Crystal record: KTi2TaO6 (P4mm)

This crystal was modelled from KSc2TaO6 (P4mm; itself made from KLaAlTaO6 by substitution) by replacing Sc by Ti.

How was it computed?
Structure relaxed by PBE in the program VASP. Relaxed separately: the machine-learned potential MACE-MPA-0 and RPBE (our DFT code).

Computing times, on virtual CPUs of a shared Intel Xeon (Granite Rapids) server
Method | k-points | One run
PBE (VASP) | 7×7×4 | not given
RPBE (our DFT code) | 7×7×4 | 90 s on 1 CPU
HSEsol (our DFT code) | 4×4×2 | 7.2 min on 2 CPUs
MACE-MPA-0 | n/a | under 1 s on 1 CPU
One run is the wall time to compute the 10-atom cell from scratch, at fixed geometry with those k-points, plus any analysis of its bands, orbitals and charges, which differs between methods.

A machine-learned potential finds that this structure, once disturbed, distorts and gains at least 102 meV per atom. The density of states is a broadened average over interpolated bands, and can be 20% or more from the value at the Fermi level itself. PBE often misses the gap of magnetic compounds like this one. Bulk KTi2TaO6 was computed with parallel spins. At its relaxed geometry under PBE, the lower of two antiparallel starts ends about 25 meV per magnetic atom lower, so the moment, gap and stability given are not the ground state's.

Where are the atoms?
The crystal is tetragonal, P4mm (No. 99), with a = 3.820 Å, c = 9.799 Å. Its sites are O 2c (0, 1/2, 0.004), 1a (0, 0, 0.319), 2c (0, 1/2, 0.554), 1a (0, 0, 0.765); K 1b (1/2, 1/2, 0.218); Ti 1a (0, 0, 0.494), 1b (1/2, 1/2, 0.636); Ta 1a (0, 0, 0.951).

What does the calculation predict?
Property | Method and value
Formation energy (eV/atom) | PBE gives −2.581, MACE-MPA-0 gives −2.726, RPBE gives −2.433
Spin moment per atom (μB) | PBE gives 0.16, RPBE gives 0.16
Volume per atom (Å³) | PBE gives 14.30, MACE-MPA-0 gives 14.55, RPBE gives 15.15
Density of states at E_F (states/eV per atom) | PBE gives 0.27, RPBE gives 0.24

It has no band gap in PBE, and the states at the Fermi level are mainly Ti d.

What is known of its stability?
At 0 K, MACE-MPA-0 finds it unstable, with imaginary vibration at the zone centre (down to 50i cm⁻¹).